Computed properties of Fe3Pt6Ni2Ag (C2/m)

This crystal was modelled from FePt2Ni (P4/mmm) by replacing 33.3% of the Ni by Ag in an ordered pattern.

PBE: plane-wave DFT (VASP), gave the structure
MACE-MPA-0: machine-learned potential, relaxed for itself
r2SCAN: meta-GGA DFT (VASP), relaxed for itself

Computing times, on virtual CPUs of a shared server
Method | k-points | One run
PBE (VASP) | 7×7×5 | 4.2 min on 8 CPUs
r2SCAN (VASP) | 7×7×5 | 12 min on 16 CPUs
MACE-MPA-0 | n/a | under 1 s on 1 CPU
One run is the wall time to compute the 12-atom cell from scratch, at fixed geometry with those k-points, plus any analysis of its bands, orbitals and charges, which differs between methods.

The density of states is a broadened average over interpolated bands, and can be 20% or more from the value at the Fermi level itself. The spins were started parallel, and another order may lie lower.

The crystal is monoclinic (C2/m). Its primitive cell in POSCAR format:
Fe3Pt6Ni2Ag
1.0
3.918 0.0036 3.7503
0.0036 3.918 3.7503
-3.9007 -3.9007 3.7284
Fe Ag Ni Pt
3 1 2 6
Direct
0.9984 0.9984 0.0041
0.335 0.335 0.3292
0.6667 0.6667 0.6667
0.1667 0.1667 0.6667
0.5038 0.5038 0.9917
0.8296 0.8296 0.3417
0.5097 0.0023 0.0098
0.8236 0.331 0.3235
0.1667 0.6667 0.6667
0.0023 0.5097 0.0098
0.331 0.8236 0.3235
0.6667 0.1667 0.6667

At 0 K, MACE-MPA-0 finds no imaginary vibration in a supercell of 48 atoms. Its PBE energy of mixing from FePt2Ni and FePt2Ag in the P4/mmm structure is +13 meV/atom.

Property | PBE | MACE-MPA-0 | r2SCAN
Formation energy (eV/atom) | −0.129 | −0.132 | n/a
Spin moment per atom (μB) | 1.12 | n/a | 1.20
Volume per atom (Å³) | 14.31 | 14.30 | 14.09
Bulk modulus (GPa) | n/a | 212 | n/a
Density of states within 0.4 eV of E_F (states/eV per atom) | 0.91 | n/a | 0.62

It has no band gap in PBE, and the states at the Fermi level are mainly Fe d, Pt d and Ni d.